Relaxed structures: SnCuO2

In a sheet of SnCuO2, every Cu atom was replaced by Mg or Cd. Each began in the structure of SnCuO2, and the atoms and the in-plane lattice relaxed within its symmetry.

A sheet of SnCdO2, relaxed in PBEsol:
4
Lattice="4.0888 0 0 0 4.0888 0 0 0 14.6919" pbc="T T F"
Cd 2.044 2.044 6.339
O 2.044 0 7.048
O 0 2.044 7.048
Sn 0 0 8.064
